Tetragonal Mg3Y2La from first principles

This crystal was derived from Mg3Y2Sc (P4/mmm) by replacing Sc by La.

Our DFT code relaxed the cell in PBEsol, with our DFT code's soft PAW datasets, plane waves to 420 eV, Gaussian smearing of 0.1 eV. A copy was also relaxed with the hybrid HSE06 (our DFT code), the machine-learned potential MACE-MPA-0 and r2SCAN (our DFT code).

Computing times, on virtual CPUs of a shared AMD EPYC server
Method | k-points | One run
PBEsol (our DFT code) | 11×11×4 | 33 s on 1 CPU
r2SCAN (our DFT code) | 11×11×4 | 37 s on 1 CPU
rMS-RPBEl (VASP) | 11×11×4 | not given
HSE06 (our DFT code) | 9×9×3 | 38 s on 4 CPUs
MACE-MPA-0 | n/a | under 1 s on 1 CPU
One run is the wall time to compute the 6-atom cell from scratch, at fixed geometry with those k-points, plus any analysis of its bands, orbitals and charges, which differs between methods.

HSE06 tends to make a metal's bands too wide and its moments too large, so a GGA is often nearer to measurement. The density of states is a broadened average over interpolated bands, and can be 20% or more from the value at the Fermi level itself.

Property | Method and value
Formation energy (eV/atom) | PBEsol gives −0.095, HSE06 gives −0.143, MACE-MPA-0 gives −0.106, r2SCAN gives −0.121
Volume per atom (Å³) | PBEsol gives 27.53, HSE06 gives 29.06, MACE-MPA-0 gives 28.70, r2SCAN gives 28.95
Bulk modulus (GPa) | PBEsol gives 41, HSE06 gives 39, MACE-MPA-0 gives 39, r2SCAN gives 39
Density of states at E_F (states/eV per atom) | PBEsol gives 1.18, HSE06 gives 1.03, r2SCAN gives 1.19
Shear modulus (GPa) | PBEsol gives 21, HSE06 gives 19, MACE-MPA-0 gives 24, r2SCAN gives 19
Highest phonon at Γ (cm⁻¹) | PBEsol gives 224, HSE06 gives 217, MACE-MPA-0 gives 206, r2SCAN gives 223

It has no band gap in PBEsol, and the states at the Fermi level are mainly Y d and La d. It has none in HSE06 either.

At 0 K, PBEsol finds no imaginary vibration at the zone centre.

The crystal is tetragonal (P4/mmm). Its primitive cell in POSCAR format:
Mg3Y2La
1.0
3.7831 0 0
0 3.7831 0
0 0 11.5409
Mg La Y
3 1 2
Direct
0.5 0.5 0.5
0.5 0.5 0.1796
0.5 0.5 0.8204
0 0 0
0 0 0.3395
0 0 0.6605